Crystal record: Be3HgS3Se (R3m)

Be3HgS3Se was modelled from Be3ZnS3Se (R3m; itself made from Be3ZnS4 by substitution) by replacing Zn by Hg.

Method
r2SCAN: meta-GGA DFT (our DFT code), gave the structure
HSE06: hybrid DFT (our DFT code), at the r2SCAN geometry
PBEsol: plane-wave DFT (our DFT code), relaxed for itself

Computing times, on virtual CPUs of a shared AMD EPYC server
Method | k-points | One run
r2SCAN (our DFT code) | 8×8×8 | 73 s on 1 CPU
PBEsol (our DFT code) | 8×8×8 | 36 s on 1 CPU
r2SCAN+SOC (our DFT code) | 8×8×8 | 2.7 min on 2 CPUs
SOGGA11-X (VASP) | 4×4×4 | not given
HSE06 (our DFT code) | 4×4×4 | 56 s on 1 CPU
One run is the wall time to compute the 8-atom cell from scratch, at fixed geometry with those k-points, plus any analysis of its bands, orbitals and charges, which differs between methods.

Spin-orbit coupling is left out of the properties listed below, though the crystal holds Hg. The formation energy's elemental references include the S8 molecule.

Properties
Property | r2SCAN | HSE06 | PBEsol
Band gap (eV) | 0.64 | 1.13 | 0.30
Formation energy (eV/atom) | −0.806 | n/a | −0.706
Volume per atom (Å³) | 17.51 | n/a | 17.13
Bulk modulus (GPa) | n/a | n/a | 78

In r2SCAN the gap is direct; the valence edge is mainly Se p. SOGGA11-X typically makes a semiconductor's gap 1.6 eV too wide. The hybrid SOGGA11-X in the program VASP disagrees on the band gap, giving 2.95 eV.

Stability
At 0 K, PBEsol finds it unstable, with imaginary vibration at the zone centre (down to 33i cm⁻¹), though PBEsol in the program VASP finds no imaginary vibration at the zone centre.

Structure
The crystal is trigonal (R3m). Its primitive cell in POSCAR format:
Be3HgS3Se
1.0
-3.6112 0 0
1.8056 -3.1274 0
1.8056 1.0425 12.4047
Be S Hg Se
3 3 1 1
Direct
0.4831 0.2415 0.7246
0.0009 0.5005 0.5014
0.5198 0.7599 0.2797
0.8515 0.9258 0.7773
0.3708 0.1854 0.5561
0.8888 0.4444 0.3332
0.9838 0.9919 0.9758
0.4013 0.7007 0.102